Relaxed structures: In2AlAsSb2

In In2AlAsSb2, every As atom was replaced by N or P. Each began in the structure of In2AlAsSb2, and the atoms and the lattice relaxed within its symmetry.

In2AlNSb2 (I-4m2), relaxed in LDA (CP2K):
{"group": "I-4m2", "cell": {"a": 4.102, "c": 17.667}, "sites": [["Al", "2a", 0, 0, 0], ["In", "4e", 0, 0, 0.3058], ["N", "2c", 0, 0.5, 0.25], ["Sb", "4f", 0, 0.5, 0.5893]]}

In2AlPSb2 (I-4m2), held on the lattice of In2AlAsSb2, relaxed in PBEsol (VASP):
{"group": "I-4m2", "cell": {"a": 4.436, "c": 18.695}, "sites": [["Al", "2a", 0, 0, 0], ["In", "4e", 0, 0, 0.3253], ["P", "2c", 0, 0.5, 0.25], ["Sb", "4f", 0, 0.5, 0.5819]]}

In2AlPSb2 (I-4m2), held on the lattice of In2AlAsSb2, relaxed in LDA (CP2K):
{"group": "I-4m2", "cell": {"a": 4.396, "c": 18.527}, "sites": [["Al", "2a", 0, 0, 0], ["In", "4e", 0, 0, 0.3256], ["P", "2c", 0, 0.5, 0.25], ["Sb", "4f", 0, 0.5, 0.5815]]}
